Computed properties of CuAg (Fd-3m)

This crystal was modelled from PdAg (Fd-3m) by replacing Pd by Cu.

Method
We optimised the atoms and lattice with plane-wave r2SCAN in our DFT code, keeping the symmetry. For comparison we relaxed it with PBEsol (our DFT code) and the machine-learned potential PET-OMAD-S.

Computing times, on virtual CPUs of a shared AMD EPYC server
Method | k-points | One run
r2SCAN (our DFT code) | 8×8×8 | 36 s on 1 CPU
PBEsol (our DFT code) | 8×8×8 | 20 s on 1 CPU
rSCAN (GPAW) | 8×8×8 | not given
TM (VASP) | 8×8×8 | not given
HSE06 (our DFT code) | 7×7×7 | 30 s on 8 CPUs
HSE12 (our DFT code) | 7×7×7 | 30 s on 8 CPUs
PET-OMAD-S | n/a | under 1 s on 1 CPU
One run is the wall time to compute the 8-atom cell from scratch, at fixed geometry with those k-points, plus any analysis of its bands, orbitals and charges, which differs between methods.

The resistivity is only the part that phonons cause in a perfect, ordered crystal, by the Boltzmann equation with harmonic phonons and no thermal expansion. In tests, half of 74 compounds measured 1.1 to 2 times r2SCAN's value, or 1.2 to 2.1 times PBEsol's, in part from their defects. A quarter measured more, carbides often several times as much, and a few about a third less than was computed.

Structure
The crystal is cubic (Fd-3m). Its primitive cell in extended XYZ format, in Å:
8
Lattice="0 3.877 3.877 3.877 0 3.877 3.877 3.877 0" pbc="T T T"
Cu 4.846 4.846 4.846
Cu 4.846 2.908 2.908
Cu 2.908 2.908 4.846
Cu 2.908 4.846 2.908
Ag 0.969 0.969 0.969
Ag 0.969 2.908 2.908
Ag 2.908 2.908 0.969
Ag 2.908 0.969 2.908

Properties
Property | Method and value
Formation energy (eV/atom) | r2SCAN gives 0.149, PBEsol gives 0.131, PET-OMAD-S gives 0.126
Volume per atom (Å³) | r2SCAN gives 14.57, PBEsol gives 14.22, PET-OMAD-S gives 14.20
Resistivity from phonons at 300 K (mean over directions), in μΩ cm | r2SCAN gives 3.11, PBEsol gives 2.67
Bulk modulus (GPa) | PBEsol gives 137, PET-OMAD-S gives 132

It has no band gap in r2SCAN. It has none in HSE06 or HSE12 either.

Experiment
A sample of this composition has been made, with a cell that fits Fm-3m (Klement, 1962).

Stability
At 0 K, r2SCAN finds no imaginary vibration in a supercell of 64 atoms. In r2SCAN it is unstable against its elements.